Relaxed structures: LiV3O8

In LiV3O8, one V atom in 12 (5-fold site) was replaced by P or Ge. All runs used one cell of 48 atoms, in which the atoms and the lattice relaxed.

LiV3O8 (P21/m), relaxed in HSE06:
{"group": "P2_1/m", "cell": {"a": 6.779, "b": 3.542, "c": 11.756, "beta": 105.06}, "sites": [["Li", "2e", 0.1774, 0.25, 0.1816], ["O", "2e", 0.0497, 0.25, 0.4267], ["O", "2e", 0.135, 0.75, 0.8283], ["O", "2e", 0.1823, 0.75, 0.0609], ["O", "2e", 0.1826, 0.25, 0.6752], ["O", "2e", 0.227, 0.75, 0.3112], ["O", "2e", 0.322, 0.75, 0.5465], ["O", "2e", 0.3945, 0.25, 0.9613], ["O", "2e", 0.4935, 0.75, 0.7728], ["V", "2e", 0.1244, 0.75, 0.4175], ["V", "2e", 0.2695, 0.75, 0.6905], ["V", "2e", 0.3065, 0.75, 0.9628]]}

LiV3O8 (P21/m), relaxed in r2SCAN+D3(BJ):
{"group": "P2_1/m", "cell": {"a": 6.589, "b": 3.539, "c": 11.67, "beta": 104.41}, "sites": [["Li", "2e", 0.1858, 0.25, 0.1809], ["O", "2e", 0.0548, 0.25, 0.4289], ["O", "2e", 0.1215, 0.75, 0.8265], ["O", "2e", 0.1741, 0.75, 0.0627], ["O", "2e", 0.1799, 0.25, 0.676], ["O", "2e", 0.2441, 0.75, 0.3117], ["O", "2e", 0.3361, 0.75, 0.5504], ["O", "2e", 0.3916, 0.25, 0.9582], ["O", "2e", 0.4968, 0.75, 0.7826], ["V", "2e", 0.1349, 0.75, 0.4194], ["V", "2e", 0.2697, 0.75, 0.6935], ["V", "2e", 0.3015, 0.75, 0.9617]]}

P substituting for V (5-fold site) in LiV3O8 (P21/m), 1 in 12, relaxed in HSE06:
48
Lattice="0 7.0802 0 6.8246 -3.5401 -0.0732 -3.7038 0 -11.2695" pbc="T T T"
O 0.445 0.934 -10.978
P 0.831 2.655 -10.988
O 0.445 4.376 -10.978
V 1.025 -0.885 -10.912
O -2.548 0.807 -10.585
O -2.548 4.503 -10.585
O 1.319 2.655 -9.514
O 1.663 -0.885 -9.358
Li -3.02 6.195 -9.282
Li 3.699 -0.885 -9.208
O -0.993 -0.885 -8.729
O -1.15 2.655 -8.644
O 3.591 -2.695 -7.893
O 3.591 0.925 -7.893
V 0.206 2.655 -7.863
V 0.255 -0.885 -7.768
O 0.786 0.889 -7.647
O 0.786 4.421 -7.647
V 2.602 0.897 -6.658
V 2.602 4.413 -6.658
O 2.091 -0.885 -6.547
O 2.084 2.655 -6.528
O -0.504 2.655 -6.166
O -0.517 6.195 -6.145
O 3.596 -2.649 -5.217
O 3.596 0.879 -5.217
O 1.005 0.873 -4.831
O 1.005 4.437 -4.831
V 0.47 -0.885 -4.689
V 0.45 2.655 -4.721
O 2.282 -0.885 -3.69
O 2.293 2.655 -3.712
V 2.847 0.89 -3.575
V 2.847 4.42 -3.575
O -0.559 2.655 -3.522
O -0.516 6.195 -3.452
O 4.13 0.888 -2.665
O 4.13 4.422 -2.665
Li 6.122 -2.906 -1.936
O 1.557 0.912 -1.926
Li 6.122 1.136 -1.936
O 1.557 4.399 -1.926
O 5.622 2.655 -0.76
O 5.93 -0.885 -0.678
O 2.934 -0.885 -0.462
V 2.302 0.846 -0.422
V 2.302 4.464 -0.422
O 2.959 2.655 -0.289

P substituting for V (5-fold site) in LiV3O8 (P21/m), 1 in 12, relaxed in PBEsol:
48
Lattice="0 7.0892 0 6.7276 -3.5446 -0.0549 -3.6817 0 -11.2437" pbc="T T T"
V 0.98 -0.886 -10.855
O 0.412 0.936 -10.899
P 0.826 2.658 -10.948
O 0.412 4.381 -10.899
O -2.575 0.827 -10.556
O -2.575 4.49 -10.556
O 1.36 2.658 -9.469
O 1.645 -0.886 -9.283
Li 3.649 2.658 -9.308
Li 3.648 -0.886 -9.202
O -1.022 -0.886 -8.782
O -1.156 2.658 -8.693
O 3.555 -2.697 -7.866
O 3.555 0.924 -7.866
V 0.23 -0.886 -7.787
V 0.189 2.658 -7.846
O 0.754 0.889 -7.62
O 0.754 4.428 -7.62
V 2.565 0.895 -6.602
V 2.565 4.422 -6.602
O 2.045 -0.886 -6.476
O 2.04 2.658 -6.473
O -0.562 2.658 -6.164
O -0.574 6.203 -6.153
O 3.577 -2.655 -5.161
O 3.577 0.883 -5.161
O 0.972 0.879 -4.839
O 0.972 4.438 -4.839
V 0.428 -0.886 -4.708
V 0.414 2.658 -4.715
O 2.236 -0.886 -3.667
O 2.245 2.658 -3.686
V 2.792 0.889 -3.521
O -0.597 2.658 -3.484
V 2.792 4.428 -3.521
O -0.564 6.203 -3.445
O 4.069 0.885 -2.559
O 4.069 4.432 -2.559
Li 6.052 -2.888 -1.953
Li 6.052 1.116 -1.953
O 1.47 0.911 -1.947
O 1.47 4.406 -1.947
O 5.597 2.658 -0.752
O 5.882 -0.886 -0.653
O 2.888 -0.886 -0.482
V 2.26 0.851 -0.435
V 2.26 4.466 -0.435
O 2.927 2.658 -0.326

P substituting for V (5-fold site) in LiV3O8 (P21/m), 1 in 12, relaxed in r2SCAN:
48
Lattice="0 7.0867 0 6.682 -3.5433 -0.0661 -3.6382 0 -11.2816" pbc="T T T"
P 0.848 2.657 -10.993
V 1.001 -0.886 -10.905
O 0.429 0.939 -10.937
O 0.429 4.376 -10.937
O -2.559 0.84 -10.581
O -2.559 4.475 -10.581
O 1.395 2.657 -9.528
Li 3.623 2.658 -9.365
O 1.677 -0.886 -9.341
Li 3.659 -0.886 -9.267
O -0.982 -0.886 -8.837
O -1.113 2.658 -8.749
O 3.599 -2.695 -7.869
O 3.599 0.924 -7.869
V 0.214 2.657 -7.886
V 0.25 -0.886 -7.827
O 0.786 0.89 -7.665
O 0.786 4.425 -7.665
V 2.595 0.894 -6.625
V 2.595 4.421 -6.625
O 2.064 -0.886 -6.508
O 2.057 2.657 -6.503
O -0.562 2.657 -6.214
O -0.573 6.201 -6.204
O 3.579 -2.654 -5.16
O 3.579 0.882 -5.16
O 0.956 0.878 -4.859
O 0.956 4.437 -4.859
V 0.402 -0.886 -4.733
V 0.389 2.657 -4.744
O 2.208 -0.886 -3.674
O 2.22 2.658 -3.694
V 2.774 0.888 -3.531
O -0.638 2.657 -3.535
V 2.774 4.427 -3.531
O -0.603 6.201 -3.489
O 4.032 0.881 -2.553
O 4.032 4.434 -2.553
Li 6.009 -2.887 -1.963
Li 6.009 1.115 -1.963
O 1.439 0.913 -1.938
O 1.439 4.402 -1.938
O 5.557 2.657 -0.768
O 5.836 -0.886 -0.686
O 2.849 -0.886 -0.477
V 2.225 0.854 -0.428
V 2.225 4.461 -0.428
O 2.907 2.657 -0.331

P substituting for V (5-fold site) in LiV3O8 (P21/m), 1 in 12, relaxed in r2SCAN+D3(BJ):
48
Lattice="0 7.0695 0 6.5748 -3.5348 -0.0627 -3.5853 0 -11.2419" pbc="T T T"
V 0.989 -0.884 -10.862
O 0.422 0.941 -10.882
P 0.847 2.651 -10.949
O 0.422 4.361 -10.882
O -2.553 0.848 -10.536
O -2.553 4.454 -10.536
O 1.415 2.651 -9.49
O 1.673 -0.884 -9.302
Li 3.612 -0.884 -9.262
Li 3.549 2.651 -9.333
O -0.973 -0.884 -8.839
O -1.091 2.651 -8.754
V 0.215 2.651 -7.861
O 3.589 -2.691 -7.829
V 0.242 -0.884 -7.808
O 3.589 0.924 -7.829
O 0.781 0.887 -7.64
O 0.781 4.415 -7.64
V 2.581 0.891 -6.593
V 2.581 4.411 -6.593
O 2.045 -0.884 -6.477
O 2.035 2.651 -6.472
O -0.592 2.651 -6.209
O -0.601 6.186 -6.199
O 3.556 -2.649 -5.12
O 3.556 0.881 -5.12
O 0.924 0.876 -4.846
O 0.924 4.426 -4.846
V 0.365 -0.884 -4.722
V 0.352 2.651 -4.734
O 2.16 -0.884 -3.655
O 2.174 2.651 -3.674
V 2.727 0.886 -3.508
O -0.682 2.651 -3.536
V 2.727 4.416 -3.508
O -0.646 6.186 -3.485
O 3.965 0.876 -2.505
O 3.965 4.426 -2.505
Li 5.909 -2.886 -1.949
O 1.378 0.911 -1.933
Li 5.909 1.119 -1.949
O 1.378 4.391 -1.933
O 5.497 2.651 -0.766
O 5.761 -0.884 -0.691
O 2.792 -0.884 -0.477
V 2.172 0.855 -0.427
V 2.172 4.448 -0.427
O 2.856 2.651 -0.342

Ge substituting for V (5-fold site) in LiV3O8 (P21/m), 1 in 12, spin-polarized, relaxed in HSE06:
48
Lattice="0 7.1059 0 6.7466 -3.553 -0.05 -3.7002 0 -11.3612" pbc="T T T"
V 0.887 -0.888 -10.962
O 0.261 0.879 -10.953
Ge 0.732 2.665 -10.954
O 0.261 4.45 -10.953
O -2.7 0.796 -10.712
O -2.7 4.533 -10.712
O 1.621 -0.888 -9.438
O 1.58 2.665 -9.402
Li 3.666 2.665 -9.3
Li 3.67 -0.888 -9.215
O -0.988 -0.888 -8.782
O -0.978 2.665 -8.794
V 0.36 2.665 -7.962
O 3.624 -2.639 -7.865
O 3.624 0.863 -7.865
V 0.267 -0.888 -7.827
O 0.822 0.875 -7.66
O 0.822 4.454 -7.66
V 2.617 0.883 -6.642
O 2.114 2.665 -6.552
V 2.617 4.446 -6.642
O 2.096 -0.888 -6.524
O -0.474 2.665 -6.223
O -0.518 6.218 -6.212
O 3.583 -2.659 -5.182
O 3.583 0.883 -5.182
O 0.99 0.882 -4.861
O 0.99 4.447 -4.861
V 0.423 2.665 -4.792
V 0.448 -0.888 -4.746
O 2.241 -0.888 -3.697
O 2.252 2.665 -3.719
V 2.782 0.896 -3.561
O -0.591 2.665 -3.561
V 2.782 4.434 -3.561
O -0.584 6.218 -3.559
O 4.036 0.906 -2.602
O 4.036 4.424 -2.602
Li -0.637 1.02 -2.103
Li -0.637 4.309 -2.103
O 1.431 0.905 -1.973
O 1.431 4.424 -1.973
O 5.687 2.665 -0.917
O 5.729 -0.888 -0.718
O 2.795 -0.888 -0.49
V 2.157 0.851 -0.447
O 2.753 2.665 -0.402
V 2.157 4.478 -0.447

Ge substituting for V (5-fold site) in LiV3O8 (P21/m), 1 in 12, spin-polarized, relaxed in PBEsol:
48
Lattice="0 7.1201 0 6.7016 -3.56 -0.0254 -3.7171 0 -11.3268" pbc="T T T"
Ge 0.778 2.67 -10.971
V 0.843 -0.89 -10.901
O 0.231 0.876 -10.881
O 0.231 4.464 -10.881
O -2.727 0.825 -10.662
O -2.727 4.515 -10.662
O 1.591 -0.89 -9.335
O 1.538 2.67 -9.337
Li 3.617 2.67 -9.26
Li 3.63 -0.89 -9.2
O -1.038 -0.89 -8.824
O -1.068 2.67 -8.807
O 3.575 -2.659 -7.85
V 0.238 -0.89 -7.859
O 3.575 0.879 -7.85
V 0.259 2.67 -7.919
O 0.76 0.882 -7.639
O 0.76 4.458 -7.639
V 2.57 0.89 -6.596
V 2.57 4.45 -6.596
O 2.047 -0.89 -6.472
O 2.062 2.67 -6.494
O -0.534 2.67 -6.22
O -0.558 6.23 -6.212
O 3.558 -2.669 -5.142
O 3.558 0.889 -5.142
O 0.955 0.885 -4.873
O 0.955 4.455 -4.873
V 0.426 -0.89 -4.752
V 0.406 2.67 -4.759
O 2.217 -0.89 -3.682
O 2.214 2.67 -3.694
V 2.749 0.894 -3.505
O -0.621 2.67 -3.532
V 2.749 4.446 -3.505
O -0.607 6.23 -3.527
O 4.016 0.905 -2.528
O 4.016 4.435 -2.528
Li 6.042 -2.79 -2.022
O 1.402 0.895 -1.987
Li 6.042 1.01 -2.022
O 1.402 4.445 -1.987
O 5.729 2.67 -0.891
O 5.735 -0.89 -0.671
O 2.787 -0.89 -0.495
V 2.16 0.862 -0.446
O 2.761 2.67 -0.429
V 2.16 4.478 -0.446

Ge substituting for V (5-fold site) in LiV3O8 (P21/m), 1 in 12, spin-polarized, relaxed in r2SCAN:
48
Lattice="0 7.1126 0 6.6543 -3.5563 -0.0388 -3.6683 0 -11.359" pbc="T T T"
V 0.871 -0.889 -10.942
O 0.242 0.88 -10.915
Ge 0.728 2.667 -10.943
O 0.242 4.454 -10.915
O -2.721 0.791 -10.701
O -2.721 4.543 -10.701
O 1.631 -0.889 -9.406
O 1.59 2.667 -9.393
Li 3.632 2.667 -9.293
Li 3.646 -0.889 -9.218
O -0.988 -0.889 -8.856
O -0.991 2.667 -8.861
V 0.331 2.667 -7.966
O 3.621 -2.644 -7.853
V 0.259 -0.889 -7.86
O 3.621 0.866 -7.853
O 0.804 0.875 -7.659
O 0.804 4.459 -7.659
V 2.606 0.885 -6.616
V 2.606 4.45 -6.616
O 2.07 -0.889 -6.492
O 2.087 2.667 -6.522
O -0.526 2.667 -6.254
O -0.568 6.224 -6.234
O 3.575 -2.663 -5.142
O 3.575 0.885 -5.142
O 0.956 0.885 -4.873
O 0.956 4.449 -4.873
V 0.395 -0.889 -4.763
V 0.38 2.667 -4.797
O 2.201 -0.889 -3.681
O 2.203 2.667 -3.707
O -0.648 2.667 -3.56
O -0.645 6.224 -3.555
V 2.739 0.895 -3.526
V 2.739 4.439 -3.526
O 3.978 0.916 -2.514
O 3.978 4.419 -2.514
Li -0.669 0.996 -2.095
Li -0.669 4.338 -2.095
O 1.362 0.906 -1.989
O 1.362 4.428 -1.989
O 5.639 2.667 -0.913
O 5.686 -0.889 -0.717
O 2.755 -0.889 -0.516
V 2.112 0.852 -0.454
V 2.112 4.482 -0.454
O 2.716 2.667 -0.423

Ge substituting for V (5-fold site) in LiV3O8 (P21/m), 1 in 12, spin-polarized, relaxed in r2SCAN+D3(BJ):
48
Lattice="0 7.0954 0 6.562 -3.5477 -0.0312 -3.6302 0 -11.3115" pbc="T T T"
V 0.858 -0.887 -10.89
O 0.232 0.879 -10.858
Ge 0.721 2.661 -10.892
O 0.232 4.443 -10.858
O -2.72 0.792 -10.647
O -2.72 4.53 -10.647
O 1.625 -0.887 -9.358
O 1.586 2.661 -9.346
Li 3.583 2.661 -9.252
Li 3.601 -0.887 -9.191
O -0.985 -0.887 -8.847
O -0.989 2.661 -8.85
V 0.317 2.661 -7.932
O 3.604 -2.639 -7.814
V 0.246 -0.887 -7.83
O 3.604 0.865 -7.814
O 0.79 0.873 -7.626
O 0.79 4.449 -7.626
V 2.587 0.882 -6.581
V 2.587 4.439 -6.581
O 2.046 -0.887 -6.457
O 2.062 2.661 -6.486
O -0.558 2.661 -6.237
O -0.6 6.208 -6.217
O 3.552 -2.656 -5.104
O 3.552 0.882 -5.104
O 0.925 0.883 -4.853
O 0.925 4.438 -4.853
V 0.345 2.661 -4.777
V 0.359 -0.887 -4.744
O 2.16 -0.887 -3.659
O 2.162 2.661 -3.687
V 2.697 0.893 -3.501
O -0.685 2.661 -3.544
V 2.697 4.428 -3.501
O -0.685 6.208 -3.542
O 3.918 0.915 -2.468
O 3.918 4.406 -2.468
Li 5.889 -2.547 -2.105
Li 5.889 0.773 -2.105
O 1.314 0.905 -1.982
O 1.314 4.417 -1.982
O 5.585 2.661 -0.912
O 5.629 -0.887 -0.718
O 2.71 -0.887 -0.516
V 2.071 0.851 -0.451
V 2.071 4.47 -0.451
O 2.674 2.661 -0.426
